Relaxed structures from a DFT study of interstitial Cu in In2O3 (Ia-3)

They can include metastable forms and reference structures, such as a clean host or a free molecule. Learned potentials proposed many of the starting structures, and made any amorphous part.

A periodic cell (CuIn32O48, charge +1), relaxed in r2SCAN:
81
Lattice="0 0 -10.1568 0 10.1568 0 10.1568 0 0" pbc="T T T"
In 2.554 7.959 -10.152
O 3.623 1.346 -9.193
O 6.505 3.744 -9.191
O 1.426 6.426 -9.181
O 8.69 8.782 -9.176
Cu 1.237 1.234 -8.926
O 9.222 1.407 -8.832
O 0.967 3.632 -8.815
O 6.049 6.504 -8.815
O 4.123 8.726 -8.802
O 1.332 9.21 -8.754
O 6.427 0.982 -8.738
O 3.745 4.125 -8.747
O 8.819 6.036 -8.733
In 5.078 2.548 -7.962
In 10.151 7.608 -7.948
In 7.962 0.012 -7.611
In 2.202 5.078 -7.614
In 7.264 5.085 -7.619
In 2.971 10.08 -7.54
In 5.103 7.602 -7.262
In 10.083 2.622 -7.191
O 1.348 0.967 -6.534
O 8.788 4.154 -6.467
O 3.741 6.042 -6.507
O 6.428 9.194 -6.506
O 4.127 1.416 -6.419
O 6.042 3.655 -6.422
O 0.973 6.503 -6.416
O 9.194 8.748 -6.425
O 8.726 1.361 -6.041
O 1.418 3.744 -6.037
O 6.511 6.42 -6.044
O 3.696 8.787 -6.008
In 0 0.006 -5.076
In 5.102 0.002 -5.069
In 2.551 2.2 -5.085
In 7.602 2.9 -5.06
In 0.002 5.095 -5.063
In 5.084 5.084 -5.079
In 2.544 7.264 -5.076
In 7.623 7.965 -5.084
O 6.506 1.347 -4.114
O 3.657 3.74 -4.12
O 8.725 6.421 -4.113
O 1.428 8.82 -4.128
O 3.747 0.972 -3.66
O 0.983 1.425 -3.738
O 9.194 3.657 -3.735
O 6.421 4.119 -3.652
O 1.347 6.049 -3.658
O 4.119 6.51 -3.742
O 6.05 8.725 -3.741
O 8.818 9.194 -3.649
In 5.088 2.543 -2.899
In 10.154 7.601 -2.922
In 2.901 5.102 -2.562
In 2.215 10.151 -2.556
In 7.241 10.154 -2.561
In 7.965 5.079 -2.54
In 0.012 2.551 -2.203
In 5.08 7.622 -2.197
O 8.781 0.986 -1.472
O 4.154 3.694 -1.375
O 1.36 4.123 -1.438
O 6.422 6.05 -1.437
O 0.988 8.688 -1.382
O 3.738 9.194 -1.415
O 6.035 1.429 -1.341
O 9.194 6.514 -1.344
O 8.749 3.738 -0.97
O 3.658 6.425 -0.969
O 6.513 8.819 -0.968
O 1.409 1.329 -0.95
In 9.967 9.964 -0.199
In 2.619 2.971 -0.08
In 5.085 0.002 0
In 7.611 2.213 -0.011
In 0.005 5.087 -0.006
In 5.097 5.098 -0.004
In 7.6 7.241 -0.008

A periodic cell (CuIn32O48, charge +3, atomic moments summing to 1.9 μB), relaxed in r2SCAN:
81
Lattice="0 0 -10.1568 0 10.1568 0 10.1568 0 0" pbc="T T T"
In 10.152 0.043 -10.153
In 0.043 5.079 -10.153
O 3.634 1.36 -9.194
O 6.484 3.771 -9.222
O 1.443 6.416 -9.181
O 8.578 8.777 -9.046
O 4.052 8.746 -8.85
O 9.179 1.442 -8.816
O 0.97 3.668 -8.808
O 6.191 6.658 -8.776
O 1.307 9.222 -8.751
O 6.382 1.024 -8.746
O 3.761 4.155 -8.745
O 8.778 6.188 -8.581
In 5.029 2.555 -7.967
In 0.196 7.642 -7.916
In 2.868 0.035 -7.637
In 7.914 0.195 -7.591
In 7.32 4.881 -7.643
In 2.21 5.041 -7.597
Cu 7.617 7.616 -7.617
In 0.049 2.521 -7.266
In 4.881 7.591 -7.318
O 6.456 9.044 -6.653
O 1.317 0.921 -6.488
O 8.852 4.052 -6.487
O 3.771 6.011 -6.483
O 9.043 8.574 -6.458
O 4.107 1.408 -6.425
O 6.055 3.634 -6.418
O 1.026 6.486 -6.384
O 6.656 6.456 -6.188
O 3.635 8.816 -6.053
O 8.75 1.305 -6.012
O 1.444 3.716 -6.039
In 2.533 2.178 -5.059
In 5.082 5.033 -5.081
In 0.026 5.051 -5.051
In 5.034 10.154 -5.08
In 7.637 2.866 -5.042
In 2.556 7.266 -5.029
In 10.153 10.153 -5.034
In 7.59 7.915 -4.881
O 6.488 1.316 -4.154
O 3.657 3.727 -4.119
O 8.746 6.383 -4.053
O 1.408 8.807 -4.107
O 4.156 6.487 -3.76
O 6.01 8.75 -3.77
O 3.726 0.959 -3.656
O 0.959 1.42 -3.727
O 9.195 3.634 -3.718
O 6.425 4.106 -3.669
O 1.361 6.04 -3.635
O 8.815 9.18 -3.635
In 5.06 2.532 -2.898
In 0.035 7.596 -2.868
In 7.266 0.048 -2.555
In 2.178 0.017 -2.532
In 7.968 5.028 -2.522
In 2.899 5.059 -2.546
In 0.018 2.544 -2.179
In 5.042 7.636 -2.209
O 8.809 0.97 -1.408
O 6.04 1.442 -1.359
O 4.118 3.656 -1.35
O 1.351 4.117 -1.421
O 6.419 6.053 -1.442
O 3.717 9.193 -1.442
O 9.224 6.483 -1.307
O 0.921 8.746 -1.317
O 1.42 1.349 -0.958
O 3.67 6.426 -0.97
O 6.488 8.85 -1.025
O 8.746 3.76 -0.924
In 7.645 7.318 -0.197
In 5.051 0.025 -0.025
In 7.597 2.21 -0.035
In 2.545 2.898 -0.018
In 5.081 5.08 -0.044
In 2.521 7.967 -0.048

A periodic cell (CuIn32O48, charge +2, atomic moments summing to 1 μB), relaxed in r2SCAN:
81
Lattice="0 0 -10.1568 0 10.1568 0 10.1568 0 0" pbc="T T T"
In 0.026 5.093 -10.148
O 3.647 1.353 -9.198
O 6.476 3.733 -9.217
O 1.424 6.43 -9.18
O 8.698 8.822 -9.135
O 9.197 1.467 -8.826
O 0.954 3.68 -8.807
O 6.095 6.532 -8.8
O 4.084 8.732 -8.84
O 1.356 9.236 -8.768
O 6.408 0.99 -8.738
O 3.74 4.136 -8.739
O 8.736 6.221 -8.575
In 5.041 2.539 -7.972
In 0.177 7.689 -7.928
In 2.889 0.024 -7.631
In 7.977 0.164 -7.605
In 7.257 4.912 -7.627
In 2.19 5.052 -7.602
Cu 7.617 7.618 -7.616
In 0.036 2.538 -7.259
In 4.9 7.544 -7.306
O 6.498 9.013 -6.658
O 1.338 0.94 -6.495
O 8.827 4.088 -6.496
O 3.722 5.997 -6.467
O 4.124 1.395 -6.425
O 6.038 3.61 -6.407
O 0.993 6.501 -6.394
O 9.139 8.7 -6.434
O 6.536 6.412 -6.098
O 3.654 8.803 -6.055
O 8.758 1.343 -6.017
O 1.432 3.723 -6.036
In 2.54 2.178 -5.069
In 5.082 5.043 -5.065
In 0.015 5.058 -5.059
In 5.052 10.14 -5.085
In 7.631 2.873 -5.045
In 2.546 7.263 -5.033
In 0.004 10.153 -5.047
In 7.607 7.923 -4.928
O 6.492 1.31 -4.154
O 3.653 3.722 -4.113
O 8.744 6.392 -4.068
O 1.421 8.81 -4.105
O 6.026 8.745 -3.766
O 3.733 0.951 -3.663
O 0.966 1.423 -3.729
O 9.192 3.645 -3.719
O 6.422 4.091 -3.651
O 4.135 6.489 -3.744
O 1.348 6.037 -3.64
O 8.82 9.175 -3.627
In 5.06 2.523 -2.894
In 0.03 7.601 -2.867
In 7.272 0.036 -2.555
In 2.188 0.015 -2.535
In 7.963 5.039 -2.523
In 2.889 5.061 -2.543
In 0.017 2.552 -2.184
In 5.047 7.633 -2.209
O 6.414 6.058 -1.45
O 8.812 0.985 -1.426
O 6.043 1.432 -1.358
O 1.344 4.125 -1.414
O 3.728 9.197 -1.438
O 4.111 3.652 -1.348
O 9.207 6.487 -1.31
O 0.943 8.744 -1.333
O 1.425 1.354 -0.964
O 3.656 6.422 -0.974
O 6.491 8.841 -1.009
O 8.743 3.766 -0.923
In 7.625 7.31 -0.147
In 5.063 0.017 -0.02
In 10.151 0.032 -0.013
In 7.605 2.204 -0.032
In 2.537 2.898 -0.007
In 5.073 5.08 -0.032
In 2.532 7.97 -0.044

A periodic cell (CuIn32O48, charge +3, atomic moments summing to 1.9 μB), relaxed in r2SCAN:
81
Lattice="0 0 -10.1568 0 10.1568 0 10.1568 0 0" pbc="T T T"
In 7.575 2.16 -10.155
In 2.54 2.898 -10.152
In 10.147 0.024 -10.145
In 7.558 7.324 -10.126
In 2.656 8.114 -10.032
In 9.857 4.814 -9.883
O 1.323 6.417 -9.342
O 3.634 1.365 -9.206
O 6.497 3.762 -9.216
O 8.733 8.834 -9.211
O 9.186 1.46 -8.827
O 0.982 3.625 -8.762
O 3.716 4.146 -8.758
O 5.972 6.519 -8.842
O 4.162 8.816 -8.773
O 6.404 0.992 -8.73
O 8.733 6.098 -8.697
O 1.344 9.203 -8.728
In 5.067 2.559 -7.971
In 10.123 7.657 -7.961
In 7.941 0.03 -7.624
In 2.887 0.057 -7.594
In 2.207 5.062 -7.585
In 7.198 5.088 -7.605
In 5.071 7.647 -7.256
In 10.127 2.537 -7.225
O 1.327 0.995 -6.512
O 8.799 4.147 -6.528
O 3.716 6.076 -6.499
O 6.404 9.217 -6.524
O 4.1 1.458 -6.43
O 6.029 3.664 -6.434
O 0.977 6.517 -6.442
O 9.177 8.751 -6.431
O 8.705 1.364 -6.057
O 6.485 6.444 -6.062
O 1.403 3.774 -6.003
O 3.637 8.848 -6.044
In 5.078 0.037 -5.105
In 10.138 0.047 -5.12
In 2.529 2.19 -5.098
In 7.597 2.902 -5.098
In 5.093 5.096 -5.114
In 10.118 5.106 -5.092
In 2.547 7.325 -5.082
In 7.569 8.004 -5.123
O 3.697 3.708 -4.189
O 6.498 1.363 -4.127
O 8.698 6.46 -4.11
O 1.39 8.84 -4.12
O 6.019 8.753 -3.757
O 3.732 0.978 -3.663
O 0.961 1.433 -3.742
O 9.186 3.69 -3.745
O 6.406 4.135 -3.663
O 4.095 6.505 -3.747
O 8.751 9.278 -3.723
O 1.305 6.096 -3.483
In 10.011 7.769 -3.023
In 5.097 2.528 -2.913
In 2.987 4.966 -2.684
In 2.211 0.014 -2.572
In 7.23 0.031 -2.557
In 7.936 5.081 -2.569
In 10.099 2.515 -2.237
In 5.056 7.662 -2.236
O 8.814 0.935 -1.428
O 6.036 1.442 -1.355
O 4.085 3.663 -1.374
O 6.417 6.095 -1.428
O 3.726 9.21 -1.415
O 1.301 4.292 -1.348
O 9.337 6.441 -1.325
O 0.986 8.556 -1.335
Cu 1.211 6.34 -1.24
O 1.4 1.376 -1.005
O 8.667 3.696 -1.011
O 3.425 6.421 -1.008
O 6.476 8.832 -0.987
In 5.09 0.052 -0.006
In 5.058 5.082 -0.018

A periodic cell (CuIn32O48, charge +2, atomic moments summing to 1 μB), relaxed in r2SCAN:
81
Lattice="0 0 -10.1568 0 10.1568 0 10.1568 0 0" pbc="T T T"
In 7.648 7.275 -10.152
In 7.619 2.179 -10.113
In 5.125 5.088 -10.121
In 2.574 7.987 -10.14
In 0.029 10.14 -10.115
In 5.115 10.152 -10.138
O 3.681 1.338 -9.185
O 6.521 3.737 -9.187
O 1.45 6.404 -9.233
O 8.748 8.817 -9.178
O 9.225 1.431 -8.798
O 1.025 3.665 -8.798
O 6.076 6.521 -8.808
O 4.143 8.731 -8.805
O 6.447 0.965 -8.711
O 3.757 4.105 -8.724
O 8.848 6.036 -8.729
O 1.374 9.187 -8.717
In 5.115 2.538 -7.966
In 0.016 7.639 -8.008
In 7.991 0.002 -7.606
In 2.244 5.113 -7.633
In 7.257 5.088 -7.645
In 2.929 10.141 -7.626
In 0.021 2.53 -7.261
In 5.114 7.628 -7.267
O 8.8 4.088 -6.564
O 1.396 1.004 -6.504
O 3.765 6.043 -6.485
O 1.015 6.544 -6.473
O 6.449 9.197 -6.502
O 4.186 1.393 -6.441
O 6.059 3.66 -6.411
O 9.233 8.725 -6.41
O 8.776 1.346 -6.029
O 6.555 6.425 -6.038
O 3.682 8.82 -6.037
O 1.374 3.785 -5.825
In 9.908 5.336 -5.323
In 0.04 0.007 -5.081
In 2.678 2.109 -5.137
In 7.622 2.865 -5.086
In 5.126 5.092 -5.073
In 2.585 7.288 -5.082
In 7.625 8.021 -5.078
In 5.123 10.142 -5.069
O 6.527 1.342 -4.096
O 3.653 3.743 -4.094
O 8.712 6.482 -4.073
O 1.448 8.805 -4.085
O 9.245 3.69 -3.754
Cu 1.233 3.937 -3.781
O 1.01 1.515 -3.73
O 1.368 5.974 -3.712
O 4.159 6.54 -3.727
O 6.078 8.74 -3.727
O 3.773 0.96 -3.648
O 6.451 4.103 -3.646
O 8.856 9.232 -3.646
In 5.11 2.533 -2.86
In 0.011 7.65 -2.855
In 2.236 0.011 -2.514
In 7.98 5.074 -2.517
In 3.079 5.193 -2.455
In 7.275 10.15 -2.527
In 5.137 7.653 -2.168
In 10.037 2.396 -2.115
O 1.341 4.085 -1.685
O 8.789 0.895 -1.352
O 6.449 6.043 -1.415
O 3.768 9.203 -1.412
O 6.064 1.432 -1.324
O 4.13 3.671 -1.316
O 9.23 6.483 -1.345
O 1 8.746 -1.329
O 8.763 3.709 -0.952
O 6.538 8.817 -0.952
O 1.421 1.355 -0.948
O 3.73 6.463 -0.91
In 2.585 2.858 -0.003
In 0.022 5.07 -0.012

A periodic cell (CuIn32O48, charge +1), relaxed in r2SCAN:
81
Lattice="0 0 -10.1568 0 10.1568 0 10.1568 0 0" pbc="T T T"
In 2.538 7.971 -10.153
In 10.15 10.148 -10.153
In 7.66 2.18 -10.095
In 2.513 2.864 -10.119
In 0.01 5.081 -10.146
In 5.083 10.13 -10.129
In 4.995 5.17 -10.024
O 3.658 1.333 -9.186
O 6.486 3.748 -9.193
O 1.434 6.419 -9.193
O 8.729 8.815 -9.192
O 9.203 1.412 -8.796
O 0.953 3.654 -8.805
O 6.064 6.53 -8.792
O 4.107 8.715 -8.808
O 6.428 0.965 -8.728
O 3.718 4.095 -8.698
O 8.817 6.046 -8.739
O 1.338 9.187 -8.738
In 5.081 2.527 -7.952
In 0.003 7.621 -7.963
In 2.188 5.088 -7.611
In 7.287 5.082 -7.598
In 2.872 10.146 -7.621
In 7.967 10.149 -7.612
In 10.138 2.546 -7.262
In 5.072 7.607 -7.252
O 1.315 0.962 -6.522
O 8.818 4.111 -6.494
O 3.746 6.023 -6.485
O 6.422 9.181 -6.52
O 4.098 1.413 -6.426
O 6.048 3.646 -6.411
O 0.987 6.514 -6.43
O 9.19 8.74 -6.429
O 1.438 3.736 -6.059
O 3.649 8.798 -6.057
O 8.702 1.348 -6.028
O 6.509 6.417 -6.036
In 10.141 0.006 -5.084
In 2.497 2.17 -5.119
In 0.04 5.081 -5.111
In 5.084 5.056 -5.066
In 2.553 7.265 -5.072
In 7.618 7.977 -5.094
In 5.087 10.128 -5.124
In 7.608 2.887 -5.047
O 8.82 6.485 -4.182
O 6.419 1.365 -4.087
O 3.658 3.665 -4.082
O 1.416 8.81 -4.131
O 3.638 0.825 -3.739
O 0.952 1.418 -3.735
O 9.243 3.676 -3.748
O 6.524 4.222 -3.681
O 1.361 6.039 -3.651
O 4.119 6.466 -3.72
O 6.048 8.73 -3.745
O 8.805 9.212 -3.654
In 4.809 2.294 -2.884
In 0.033 7.652 -2.911
In 8.153 5.211 -2.625
In 7.267 0.012 -2.542
In 2.882 5.069 -2.528
In 2.142 10.12 -2.529
In 10.156 2.538 -2.194
In 5.086 7.612 -2.203
Cu 6.308 3.804 -1.732
O 8.798 0.977 -1.408
O 1.348 4.102 -1.408
O 6.446 5.994 -1.415
O 3.74 9.198 -1.427
O 6.024 1.447 -1.324
O 4.112 3.645 -1.308
O 9.234 6.546 -1.346
O 0.964 8.727 -1.334
O 1.416 1.336 -0.967
O 8.721 3.753 -0.976
O 3.661 6.429 -0.963
O 6.501 8.803 -0.978
In 7.629 7.272 0.001

A periodic cell (CuIn32O48, charge +1), relaxed in r2SCAN:
81
Lattice="0 0 -10.1568 0 10.1568 0 10.1568 0 0" pbc="T T T"
In 2.525 2.86 -10.15
In 7.667 2.139 -10.109
In 4.881 5.265 -9.938
O 3.663 1.337 -9.194
O 6.471 3.755 -9.225
O 1.434 6.416 -9.19
O 8.732 8.811 -9.195
O 9.209 1.399 -8.802
O 0.96 3.646 -8.817
O 6.067 6.547 -8.782
O 4.109 8.718 -8.821
O 6.432 0.96 -8.735
O 3.698 4.086 -8.679
O 8.816 6.044 -8.748
O 1.334 9.188 -8.733
In 5.091 2.522 -7.962
In 0 7.616 -7.964
In 2.163 5.082 -7.595
In 7.292 5.078 -7.612
In 7.97 10.14 -7.612
In 2.88 10.152 -7.629
In 10.155 2.532 -7.272
In 5.072 7.628 -7.243
O 1.336 0.959 -6.517
O 8.824 4.105 -6.506
O 3.745 6.032 -6.503
O 6.423 9.18 -6.513
O 4.112 1.415 -6.432
O 6.063 3.649 -6.421
O 0.973 6.512 -6.421
O 9.191 8.728 -6.424
O 1.426 3.73 -6.051
O 3.643 8.808 -6.057
O 8.727 1.338 -6.045
O 6.51 6.409 -6.035
In 2.518 2.174 -5.109
In 7.626 2.876 -5.072
In 0.025 5.075 -5.1
In 5.089 5.065 -5.073
In 2.549 7.266 -5.077
In 7.622 7.968 -5.09
In 5.08 10.13 -5.112
In 10.156 10.153 -5.087
O 8.782 6.449 -4.159
O 6.487 1.328 -4.132
O 3.654 3.703 -4.124
O 1.429 8.812 -4.124
O 6.049 8.727 -3.75
O 3.698 0.9 -3.71
O 0.961 1.422 -3.743
O 9.211 3.661 -3.749
O 1.355 6.037 -3.657
O 4.117 6.477 -3.731
O 8.816 9.192 -3.657
O 6.429 4.099 -3.597
In 4.983 2.415 -2.972
In 0.029 7.636 -2.904
In 8.082 5.154 -2.618
In 2.885 5.055 -2.549
In 2.177 10.143 -2.545
In 7.275 10.152 -2.549
In 10.156 2.528 -2.2
In 5.078 7.62 -2.211
O 8.81 0.961 -1.421
O 6.031 1.432 -1.354
Cu 6.241 3.922 -1.35
O 1.347 4.095 -1.425
O 6.428 6.035 -1.421
O 9.219 6.513 -1.36
O 3.736 9.19 -1.435
O 4.12 3.646 -1.336
O 0.966 8.733 -1.345
O 1.421 1.329 -0.974
O 8.722 3.733 -0.966
O 3.621 6.441 -0.977
O 6.502 8.806 -0.98
In 0.011 5.074 0
In 7.635 7.273 -0.016
In 2.518 7.989 -0.001
In 0.001 10.143 -0.005
In 5.079 10.143 -0.002

A periodic cell (CuIn64O96, charge +1), relaxed in r2SCAN:
161
Lattice="-10.1568 -10.1568 0 -10.1568 0 -10.1568 0 -10.1568 -10.1568" pbc="T T T"
O -11.628 -11.535 -19.332
Cu -19.087 -19.089 -19.087
O -14.27 -13.815 -18.967
O -16.577 -16.196 -18.904
In -13.042 -15.241 -17.769
In -12.358 -10.15 -17.766
In -15.239 -12.697 -17.431
In -10.238 -7.54 -17.349
O -16.578 -14.274 -16.664
O -13.893 -11.126 -16.662
O -8.813 -9.198 -16.693
O -16.196 -18.905 -16.576
O -14.275 -16.664 -16.578
O -11.127 -11.571 -16.585
O -18.904 -16.577 -16.196
O -13.814 -13.894 -16.206
O -11.591 -8.799 -16.198
In -12.697 -17.431 -15.239
In -15.235 -15.235 -15.235
In -17.769 -13.041 -15.241
In -12.701 -12.355 -15.235
In -10.159 -10.16 -15.236
In -7.616 -7.963 -15.239
In -10.156 -5.065 -15.218
O -13.815 -18.966 -14.269
O -16.664 -16.578 -14.274
O -11.582 -13.893 -14.269
O -8.733 -11.499 -14.276
O -13.811 -8.822 -14.268
O -11.126 -16.662 -13.894
O -16.206 -13.814 -13.895
O -14.27 -11.582 -13.894
O -9.189 -8.733 -13.91
O -11.127 -6.505 -13.895
O -13.894 -16.206 -13.814
O -18.967 -14.269 -13.815
O -8.823 -14.268 -13.81
O -11.501 -11.125 -13.817
O -6.42 -9.189 -13.815
In -15.241 -17.769 -13.041
In -10.162 -12.694 -13.041
In -17.431 -15.239 -12.697
In -12.355 -15.235 -12.701
In -13.042 -10.161 -12.694
In -7.961 -10.16 -12.7
In -2.92 -10.162 -12.72
In -12.354 -5.085 -12.693
In -10.15 -17.766 -12.359
In -15.235 -12.701 -12.355
In -5.085 -12.693 -12.354
In -10.158 -7.621 -12.355
O -11.536 -19.332 -11.628
O -8.8 -16.197 -11.592
O -13.894 -14.27 -11.582
O -16.586 -11.128 -11.571
O -6.418 -11.126 -11.584
O -11.503 -9.188 -11.583
O -8.819 -6.047 -11.585
O -11.126 -13.817 -11.5
O -19.332 -11.629 -11.535
O -9.188 -11.583 -11.502
O -14.277 -8.732 -11.499
O -4.117 -8.731 -11.5
O -6.051 -6.503 -11.501
O -11.127 -3.646 -11.499
O -11.571 -16.586 -11.128
O -16.662 -13.894 -11.126
O -6.506 -13.895 -11.127
O -13.818 -11.5 -11.125
O -3.646 -11.499 -11.126
O -8.736 -8.818 -11.134
O -11.585 -6.419 -11.127
In -7.542 -17.348 -10.239
In -10.16 -15.235 -10.159
In -5.066 -15.218 -10.156
In -12.695 -13.041 -10.161
In -7.621 -12.355 -10.158
In -15.238 -10.158 -10.16
In -10.16 -10.159 -10.16
In -5.079 -10.159 -10.156
In -12.701 -7.961 -10.16
In -2.55 -7.949 -10.164
In -7.621 -7.278 -10.16
In -10.157 -5.079 -10.159
In -5.083 -5.081 -10.162
In -12.72 -2.92 -10.162
In -17.766 -12.359 -10.149
O -8.733 -13.909 -9.189
O -11.584 -11.502 -9.188
O -16.698 -8.813 -9.197
O -6.502 -8.818 -9.19
O -13.816 -6.42 -9.189
O -3.656 -6.418 -9.19
O -8.738 -3.724 -9.183
O -9.199 -16.691 -8.813
O -14.269 -13.811 -8.822
O -16.197 -11.591 -8.799
O -6.046 -11.585 -8.819
O -0.944 -8.753 -8.829
O -11.135 -8.736 -8.818
O -9.19 -6.502 -8.819
O -8.828 -0.949 -8.751
O -11.5 -14.275 -8.732
O -8.818 -11.133 -8.735
O -13.912 -9.188 -8.733
O -3.722 -9.182 -8.738
O -6.422 -6.048 -8.737
O -11.5 -4.117 -8.731
In -10.16 -12.7 -7.961
In -15.24 -7.616 -7.963
In -5.084 -7.619 -7.963
In -10.164 -2.551 -7.95
In -7.964 -15.238 -7.616
In -12.356 -10.158 -7.621
In -7.278 -10.16 -7.621
In -7.963 -5.085 -7.619
In -2.899 -5.072 -7.625
In -17.349 -10.24 -7.539
In -10.16 -7.621 -7.279
In -5.06 -2.563 -7.264
O -13.895 -11.127 -6.505
O -8.819 -9.19 -6.502
O -11.502 -6.052 -6.503
O -1.374 -6.005 -6.469
O -6.424 -4.115 -6.505
O -9.19 -13.815 -6.42
O -11.127 -11.584 -6.418
O -6.049 -8.737 -6.422
O -4.115 -6.504 -6.424
O -9.191 -3.656 -6.418
O -6.503 -11.501 -6.052
O -11.585 -8.819 -6.047
O -8.737 -6.422 -6.049
O -3.652 -3.744 -6.043
O -6.469 -1.375 -6.004
In -12.693 -12.354 -5.085
In -15.218 -10.156 -5.065
In -10.16 -10.156 -5.079
In -5.08 -10.162 -5.083
In -7.62 -7.963 -5.085
In -2.563 -7.264 -5.06
In -10.162 -5.083 -5.08
In -5.083 -5.083 -5.083
In -7.626 -2.9 -5.072
O -8.732 -11.5 -4.117
O -6.505 -6.424 -4.115
O -1.436 -3.743 -4.11
O -6.418 -9.19 -3.657
O -9.183 -8.738 -3.724
O -3.744 -6.044 -3.652
O -6.044 -3.653 -3.744
O -4.111 -1.436 -3.743
O -11.499 -11.126 -3.645
In -10.163 -12.72 -2.92
In -5.073 -7.625 -2.899
In -7.95 -10.164 -2.551
In -7.264 -5.06 -2.563
O -6.005 -6.469 -1.374
O -3.743 -4.111 -1.436
O -8.752 -8.828 -0.949
In -0.202 -0.202 -0.202

A periodic cell (CuIn64O96, charge +3, atomic moments summing to 1.9 μB), relaxed in r2SCAN:
161
Lattice="-10.1568 -10.1568 0 -10.1568 0 -10.1568 0 -10.1568 -10.1568" pbc="T T T"
O -11.731 -11.54 -19.199
O -16.547 -16.163 -18.892
O -14.119 -13.658 -18.929
In -12.999 -15.43 -17.803
Cu -12.698 -12.694 -17.777
In -12.391 -9.961 -17.747
In -15.431 -12.723 -17.469
In -10.125 -7.609 -17.424
O -13.852 -11.272 -16.811
O -8.846 -9.231 -16.656
O -16.221 -18.88 -16.576
O -14.268 -16.67 -16.578
O -16.553 -14.305 -16.644
O -11.275 -11.734 -16.621
O -13.661 -13.851 -16.352
O -18.875 -16.587 -16.201
O -11.566 -8.84 -16.165
In -12.671 -17.459 -15.211
In -15.239 -15.274 -15.235
In -17.784 -13.046 -15.203
In -10.156 -10.152 -15.195
In -7.62 -7.974 -15.225
In -10.151 -5.085 -15.229
In -12.724 -12.393 -15.04
O -13.822 -18.967 -14.269
O -16.659 -16.581 -14.27
O -8.758 -11.507 -14.278
O -13.813 -8.844 -14.307
O -11.57 -13.926 -14.23
O -11.124 -16.669 -13.886
O -16.163 -13.814 -13.924
O -14.305 -11.565 -13.918
O -9.192 -8.731 -13.89
O -11.122 -6.518 -13.884
O -13.884 -16.191 -13.837
O -18.962 -14.268 -13.796
O -8.807 -14.267 -13.801
O -11.499 -11.124 -13.8
O -6.422 -9.193 -13.814
In -15.243 -17.777 -13.042
In -10.132 -12.721 -13.01
In -12.353 -15.252 -12.669
In -17.418 -15.245 -12.699
In -13.047 -10.125 -12.686
In -7.964 -10.148 -12.693
In -2.883 -10.139 -12.724
In -12.345 -5.11 -12.705
In -10.149 -17.772 -12.35
In -5.104 -12.672 -12.381
In -15.244 -12.701 -12.342
In -10.147 -7.615 -12.34
O -11.507 -19.358 -11.556
O -8.814 -16.199 -11.578
O -13.895 -14.257 -11.59
O -16.585 -11.122 -11.597
O -6.428 -11.124 -11.59
O -11.497 -9.171 -11.59
O -8.811 -6.043 -11.582
O -11.127 -13.812 -11.482
O -19.384 -11.578 -11.469
O -9.192 -11.569 -11.503
O -14.271 -8.717 -11.507
O -4.112 -8.723 -11.506
O -6.042 -6.499 -11.501
O -11.087 -3.669 -11.474
O -13.817 -11.488 -11.153
O -3.665 -11.467 -11.162
O -11.571 -16.582 -11.123
O -16.669 -13.896 -11.142
O -6.479 -13.885 -11.113
O -8.737 -8.812 -11.12
O -11.579 -6.389 -11.083
In -12.669 -2.844 -10.353
In -10.153 -20.274 -10.159
In -7.616 -17.419 -10.167
In -15.229 -15.226 -10.159
In -12.696 -13.03 -10.153
In -7.645 -12.352 -10.174
In -17.764 -12.345 -10.189
In -15.24 -10.151 -10.162
In -10.166 -10.154 -10.151
In -5.099 -10.136 -10.177
In -12.691 -7.971 -10.165
In -2.564 -7.933 -10.181
In -7.615 -7.271 -10.165
In -10.117 -5.078 -10.161
In -10.155 -15.231 -10.148
O -8.723 -13.895 -9.179
O -11.592 -11.49 -9.187
O -16.674 -8.806 -9.192
O -6.511 -8.807 -9.19
O -13.827 -6.395 -9.227
O -3.653 -6.403 -9.186
O -8.721 -3.735 -9.189
O -9.172 -16.669 -8.817
O -14.265 -13.799 -8.824
O -16.23 -11.575 -8.826
O -6.083 -11.571 -8.847
O -11.135 -8.724 -8.816
O -0.966 -8.722 -8.816
O -9.2 -6.476 -8.807
O -11.488 -14.267 -8.72
O -8.831 -11.127 -8.732
O -13.904 -9.16 -8.738
O -3.768 -9.151 -8.742
O -6.425 -6.043 -8.744
O -8.839 -0.93 -8.749
O -11.541 -3.961 -8.581
In -10.16 -12.697 -7.951
In -15.267 -7.627 -7.968
In -5.096 -7.589 -7.961
In -9.961 -2.511 -7.921
In -7.972 -15.244 -7.623
In -12.362 -10.16 -7.618
In -17.42 -10.148 -7.613
In -7.302 -10.131 -7.642
In -7.933 -5.103 -7.592
In -2.873 -5.074 -7.616
In -10.139 -7.645 -7.275
In -5.075 -2.54 -7.284
O -13.903 -11.127 -6.515
O -8.81 -9.19 -6.492
O -11.466 -6.083 -6.493
O -1.331 -6.075 -6.496
O -6.404 -4.109 -6.502
O -9.161 -13.818 -6.409
O -11.125 -11.593 -6.41
O -6.034 -8.758 -6.428
O -4.101 -6.51 -6.418
O -9.153 -3.664 -6.387
O -6.512 -1.341 -6.057
O -6.514 -11.498 -6.045
O -11.581 -8.832 -6.048
O -8.723 -6.428 -6.046
O -3.643 -3.746 -6.047
In -12.694 -12.362 -5.082
In -10.161 -10.165 -5.076
In -5.118 -10.154 -5.074
In -7.62 -7.963 -5.07
In -2.545 -7.263 -5.07
In -10.135 -5.1 -5.057
In -5.07 -5.08 -5.083
In -7.591 -2.882 -5.061
In -5.081 -0.006 -5.087
O -8.721 -11.495 -4.094
O -6.498 -6.422 -4.115
O -1.417 -3.747 -4.082
O -4.108 -1.424 -3.753
O -6.423 -9.19 -3.653
O -9.193 -8.735 -3.735
O -6.045 -3.666 -3.732
O -11.496 -11.134 -3.646
O -3.738 -6.063 -3.644
In -10.148 -12.69 -2.894
In -5.088 -7.619 -2.895
In -7.973 -10.147 -2.537
In -7.272 -5.087 -2.542
O -3.737 -4.111 -1.435
O -6.045 -6.504 -1.346
O -8.732 -8.811 -0.966
In -5.081 -5.083 -0.041
